Relaxed structures: MoSeTe

Biaxial strain was applied to MoSeTe in the (001) plane. Positive strain is tensile. Indices refer to the conventional cell of the ordered crystal (P21/m). The atoms and the rest of the lattice relaxed, so that the only stress is the imposed one.

MoSeTe (P21/m), -1.6% biaxial strain in the (001) plane, relaxed in PBE+D3(BJ) (VASP):
{"group": "P2_1/m", "cell": {"a": 6.189, "b": 3.232, "c": 13.437, "beta": 99.06}, "sites": [["Mo", "2e", 0.1832, 0.25, 0.007], ["Mo", "2e", 0.3217, 0.75, 0.5067], ["Se", "2e", 0.1231, 0.75, 0.1413], ["Se", "2e", 0.4722, 0.25, 0.6411], ["Te", "2e", 0.023, 0.25, 0.3797], ["Te", "2e", 0.3939, 0.75, 0.8806]]}

MoSeTe (P21/m), -0.8% biaxial strain in the (001) plane, relaxed in PBE+D3(BJ) (VASP):
{"group": "P2_1/m", "cell": {"a": 6.239, "b": 3.258, "c": 13.297, "beta": 99.15}, "sites": [["Mo", "2e", 0.1827, 0.25, 0.0071], ["Mo", "2e", 0.3219, 0.75, 0.5065], ["Se", "2e", 0.1236, 0.75, 0.1423], ["Se", "2e", 0.4705, 0.25, 0.6419], ["Te", "2e", 0.0235, 0.25, 0.3805], ["Te", "2e", 0.3945, 0.75, 0.8814]]}

MoSeTe (P21/m), +0.8% biaxial strain in the (001) plane, relaxed in PBE+D3(BJ) (VASP):
{"group": "P2_1/m", "cell": {"a": 6.34, "b": 3.31, "c": 12.998, "beta": 99.51}, "sites": [["Mo", "2e", 0.1818, 0.25, 0.0073], ["Mo", "2e", 0.3228, 0.75, 0.5062], ["Se", "2e", 0.1246, 0.75, 0.1444], ["Se", "2e", 0.4688, 0.25, 0.6437], ["Te", "2e", 0.0235, 0.25, 0.3812], ["Te", "2e", 0.3939, 0.75, 0.8821]]}

MoSeTe (P21/m), +1.6% biaxial strain in the (001) plane, relaxed in PBE+D3(BJ) (VASP):
{"group": "P2_1/m", "cell": {"a": 6.39, "b": 3.337, "c": 12.836, "beta": 99.68}, "sites": [["Mo", "2e", 0.1815, 0.25, 0.0075], ["Mo", "2e", 0.3233, 0.75, 0.506], ["Se", "2e", 0.1245, 0.75, 0.1455], ["Se", "2e", 0.4682, 0.25, 0.6447], ["Te", "2e", 0.0238, 0.25, 0.3815], ["Te", "2e", 0.3933, 0.75, 0.8824]]}

MoSeTe (P21/m), +1.6% biaxial strain in the (001) plane, other dimensions held, relaxed in PBE+D3(BJ) (VASP):
{"group": "P2_1/m", "cell": {"a": 6.39, "b": 3.337, "c": 13.155, "beta": 99.47}, "sites": [["Mo", "2e", 0.1811, 0.25, 0.0071], ["Mo", "2e", 0.3235, 0.75, 0.5062], ["Se", "2e", 0.1246, 0.75, 0.1422], ["Se", "2e", 0.4679, 0.25, 0.6417], ["Te", "2e", 0.0246, 0.25, 0.3833], ["Te", "2e", 0.3945, 0.75, 0.884]]}
